Magnetic moments of NdV2Fe10 (Immm)

The starting structure is Materials Project mp-1220531.

VASP relaxed the atoms and the lattice in PBE, with PBE PAW potentials (V_pv, Fe_pv, Nd_3), a 520 eV cutoff, Gaussian smearing of 0.1 eV and 6×6×6 k-points along the computed cell's own vectors. The spins are collinear and spin–orbit coupling is left out, so no moment has an orbital part. An atom's moment is the part within a sphere round it, so the atoms' moments needn't add up to the cell's. In a test, such moments on V to Ni lay typically 0.2 to 0.4 μB from measured ordered moments. In a test, a search of spin orders like the one below ended with antiparallel spins for three in four known antiferromagnets, and with parallel ones for seven in eight ferromagnets.

Computing times, on virtual CPUs of a shared Intel Xeon server
Method | k-points | Work | Runs | Total CPU time
PBE (VASP) | 6×6×6 | 1 cell of 13 atoms, relaxed | 6 | 48 h
A total includes any relaxation, mostly from another method's geometry, and further runs for band edges, spin states, other properties or references, whose cells and meshes can differ.

The 4f electrons of Nd are frozen in the core, as in Nd³⁺, so no computed moment includes theirs. By Hund's rules the free ion has 3.27 μB, from spin and orbit together, and a crystal's field can lower that. The PBE formation energy is against the pure elements, each relaxed by the same method, and has no fitted corrections. In a test on known compounds, such values lay typically 0.05 eV per atom from measured enthalpies, and over 0.18 in one case of ten. It doesn't show whether the crystal is stable against other compounds.

Property | Method and value
Net spin moment of the 13-atom cell, without the 4f electrons of Nd | PBE gives 16.77 μB
Formation energy | PBE gives −0.033 eV/atom
Volume | PBE gives 13.15 Å³ per atom

In PBE the state given has antiparallel spins that don't cancel, and no gap or one of under 0.1 eV. Its spins started with sizes of 2.5 μB on V and 3 μB on Fe. The crystal was first relaxed from a start with parallel spins, and two other patterns of signs were then tried at that geometry. The first state is the one given. The nearest other had antiparallel spins that cancel, and lay 33 meV per atom of Fe or V above it. An order that wasn't tried may lie lower. The relaxation kept the symmetry of the atoms and their starting spins. Any distortions of under 0.02 Å were then averaged out.

The crystal is orthorhombic (Immm). Its 13-atom cell in POSCAR format:
NdV2Fe10
1.0
-2.3364 4.2593 4.2948
2.3364 -4.2593 4.2948
2.3364 4.2593 -4.2948
V Fe Nd
2 10 1
Direct
0.6402 0.6402 0
0.3598 0.3598 0
0.2308 0.5 0.7308
0.7692 0.5 0.2692
0.2329 0.7329 0.5
0.7671 0.2671 0.5
0 0 0.5
0 0.5 0
0.5 0.5 0.5
0.5 0 0
0.6395 0 0.6395
0.3605 0 0.3605
0 0 0

Spin moments in μB, without the 4f electrons of Nd, in the same order of atoms:
PBE: −1.08 −1.08 2.10 2.10 2.04 2.04 1.73 1.73 1.73 1.73 2.39 2.39 −0.22

The measured saturation moment per atom is 1.423 μB at 4 K (Chuang et al., 1995; on samples of about this composition whose sites are disordered; it includes the orbital moment).